Relaxed structures: SrRuO3

Biaxial strain was applied to SrRuO3 in the (001) plane. Positive strain is tensile. Indices refer to the conventional cell of the ordered crystal (Imma). The atoms and the rest of the lattice relaxed, so that the only stress is the imposed one.

SrRuO3 (Imma), -3% biaxial strain in the (001) plane, spin-polarized, relaxed in PBEsol (Quantum ESPRESSO):
{"group": "Imma", "cell": {"a": 5.322, "b": 7.544, "c": 5.736}, "sites": [["O", "4e", 0, 0.25, 0.5742], ["O", "8g", 0.25, 0.0397, 0.25], ["Ru", "4b", 0, 0, 0.5], ["Sr", "4e", 0, 0.25, 0]]}

SrRuO3 (Imma), -1.5% biaxial strain in the (001) plane, spin-polarized, relaxed in PBEsol (Quantum ESPRESSO):
{"group": "Imma", "cell": {"a": 5.404, "b": 7.66, "c": 5.663}, "sites": [["O", "4e", 0, 0.25, 0.5706], ["O", "8g", 0.25, 0.0381, 0.25], ["Ru", "4b", 0, 0, 0.5], ["Sr", "4e", 0, 0.25, 0.0022]]}

SrRuO3 (Imma), +1.5% biaxial strain in the (001) plane, spin-polarized, relaxed in PBEsol (Quantum ESPRESSO):
{"group": "Imma", "cell": {"a": 5.569, "b": 7.894, "c": 5.514}, "sites": [["O", "4e", 0, 0.25, 0.563], ["O", "8g", 0.25, 0.0357, 0.25], ["Ru", "4b", 0, 0, 0.5], ["Sr", "4e", 0, 0.25, 0.0075]]}

SrRuO3 (Imma), +3% biaxial strain in the (001) plane, spin-polarized, relaxed in PBEsol (Quantum ESPRESSO):
{"group": "Imma", "cell": {"a": 5.651, "b": 8.01, "c": 5.441}, "sites": [["O", "4e", 0, 0.25, 0.5596], ["O", "8g", 0.25, 0.0349, 0.25], ["Ru", "4b", 0, 0, 0.5], ["Sr", "4e", 0, 0.25, 0.0104]]}

SrRuO3 (Imma), +3% biaxial strain in the (001) plane, other dimensions held, spin-polarized, relaxed in PBEsol (Quantum ESPRESSO):
{"group": "Imma", "cell": {"a": 5.651, "b": 8.01, "c": 5.589}, "sites": [["O", "4e", 0, 0.25, 0.562], ["O", "8g", 0.25, 0.0351, 0.25], ["Ru", "4b", 0, 0, 0.5], ["Sr", "4e", 0, 0.25, 0.0081]]}
